Relaxed structures: SnSi13

One point defect at a time was put into SnSi13: Si vacancy (site 1 of 5); Xe interstitial. The perfect cell has 42 atoms. Its lattice was held, and the atoms relaxed.

A neutral Si vacancy (site 1 of 5) in SnSi13 (R3), 42-atom cell, spin-polarized, relaxed in r2SCAN:
{"group": "P3", "cell": {"a": 10.323, "c": 9.56}, "sites": [["Si", "1b", "1/3", "2/3", 0.9009], ["Si", "1c", "2/3", "1/3", 0.5695], ["Si", "3d", 0.0442, 0.8124, 0.9262], ["Si", "3d", 0.0443, 0.8139, 0.1807], ["Si", "3d", 0.0933, 0.6219, 0.5866], ["Si", "3d", 0.0951, 0.624, 0.8359], ["Si", "3d", 0.1309, 0.4117, 0.2638], ["Si", "3d", 0.1402, 0.4289, 0.5097], ["Si", "3d", 0.2301, 0.0438, 0.8308], ["Si", "3d", 0.2391, 0.0501, 0.5769], ["Si", "3d", 0.4295, 0.287, 0.4963], ["Si", "3d", 0.43, 0.2913, 0.2485], ["Si", "3d", 0.4596, 0.0768, 0.9217], ["Si", "3d", 0.4706, 0.0958, 0.1693], ["Sn", "1a", 0, 0, 0.4041], ["Sn", "1b", "1/3", "2/3", 0.1681], ["Sn", "1c", "2/3", "1/3", 0.8368]]}

A neutral Si vacancy (site 1 of 5) in SnSi13 (R3), 42-atom cell, spin-polarized, relaxed in PBEsol:
{"group": "P3", "cell": {"a": 10.3, "c": 9.538}, "sites": [["Si", "1b", "1/3", "2/3", 0.9001], ["Si", "1c", "2/3", "1/3", 0.5696], ["Si", "3d", 0.0429, 0.8174, 0.1817], ["Si", "3d", 0.0438, 0.8129, 0.9272], ["Si", "3d", 0.0929, 0.622, 0.587], ["Si", "3d", 0.0947, 0.6247, 0.8364], ["Si", "3d", 0.1312, 0.4107, 0.2641], ["Si", "3d", 0.1402, 0.4287, 0.5105], ["Si", "3d", 0.2295, 0.0436, 0.8302], ["Si", "3d", 0.2372, 0.0497, 0.5766], ["Si", "3d", 0.4289, 0.2863, 0.4957], ["Si", "3d", 0.4292, 0.2909, 0.2476], ["Si", "3d", 0.4588, 0.076, 0.9216], ["Si", "3d", 0.4703, 0.0953, 0.1693], ["Sn", "1a", 0, 0, 0.4001], ["Sn", "1b", "1/3", "2/3", 0.1679], ["Sn", "1c", "2/3", "1/3", 0.8374]]}

A neutral Xe interstitial in SnSi13 (R3), 42-atom cell, relaxed in r2SCAN:
43
Lattice="0 0 -9.5605 5.1617 -8.9403 0 -10.3234 0 0" pbc="T T T"
Si -8.831 -1.795 -8.126
Si -4.452 -6.861 -8.012
Sn -5.172 -3.035 -7.955
Si -2.225 -0.434 -7.97
Si -0.779 -8.115 -7.925
Si -1.477 -4.27 -7.897
Si 2.154 -5.541 -7.792
Si 0.031 -0.092 -7.453
Si 1.434 -7.703 -7.156
Si -2.272 -6.403 -7.214
Si 0.715 -3.839 -7.085
Si -2.817 -2.542 -7.072
Si -6.742 -1.207 -7.088
Si -5.964 -5.302 -7.049
Sn -9.391 -1.172 -5.273
Si -2.442 -6.419 -4.866
Si 1.307 -7.698 -4.8
Si -5.985 -4.995 -4.727
Si 0.809 -4.152 -4.706
Si -2.862 -2.667 -4.727
Si -6.383 -1.236 -4.732
Si -0.253 -6.154 -4.125
Si -3.784 -4.714 -3.97
Si -7.384 -3.282 -4.042
Si -4.209 -0.904 -3.954
Si -2.615 -8.528 -3.908
Xe 4.439 -8.262 -3.902
Si -0.716 -2.615 -3.838
Si 2.638 -6.141 -3.548
Si -7.409 -3.389 -1.681
Si -3.024 -8.52 -1.575
Sn -0.103 -5.951 -1.555
Si -3.763 -4.684 -1.609
Si -4.45 -0.859 -1.605
Si -0.81 -2.107 -1.538
Si 3.47 -7.029 -1.387
Si -5.22 -2.977 -0.96
Si -8.876 -1.742 -0.909
Si -4.53 -6.784 -0.822
Si -2.288 -0.353 -0.78
Si -0.848 -8.245 -0.711
Si -1.662 -4.125 -0.682
Si 2.183 -5.341 -0.543

A neutral Xe interstitial in SnSi13 (R3), 42-atom cell, relaxed in PBEsol:
43
Lattice="0 0 -9.5384 5.1498 -8.9197 0 -10.2996 0 0" pbc="T T T"
Si -8.808 -1.796 -8.115
Si -4.442 -6.846 -8.005
Si -2.218 -0.428 -7.953
Si -0.773 -8.096 -7.909
Si -1.463 -4.258 -7.874
Sn -5.164 -3.028 -7.937
Si 2.146 -5.518 -7.76
Si 0.034 -0.091 -7.428
Si -2.266 -6.387 -7.213
Si 1.434 -7.684 -7.144
Si -2.809 -2.533 -7.06
Si -6.733 -1.2 -7.068
Si -5.944 -5.296 -7.032
Si 0.715 -3.817 -7.04
Sn -9.358 -1.202 -5.256
Si -2.481 -6.408 -4.875
Si 1.328 -7.683 -4.792
Si -5.971 -4.997 -4.713
Si 0.832 -4.187 -4.668
Si -2.839 -2.672 -4.719
Si -6.333 -1.208 -4.724
Si -0.293 -6.182 -4.13
Si -7.349 -3.247 -4.064
Si -3.781 -4.695 -3.955
Si -2.611 -8.505 -3.894
Xe 4.427 -8.256 -3.856
Si -4.159 -0.902 -3.941
Si -0.702 -2.638 -3.811
Si 2.593 -6.084 -3.527
Si -7.393 -3.39 -1.708
Si -3.029 -8.495 -1.568
Sn -0.104 -5.933 -1.566
Si -3.751 -4.673 -1.6
Si -4.443 -0.854 -1.602
Si -0.814 -2.088 -1.527
Si 3.45 -7.005 -1.389
Si -5.215 -2.971 -0.965
Si -8.853 -1.744 -0.921
Si -4.533 -6.768 -0.828
Si -2.287 -0.341 -0.778
Si -0.852 -8.223 -0.712
Si -1.656 -4.108 -0.676
Si 2.169 -5.313 -0.535
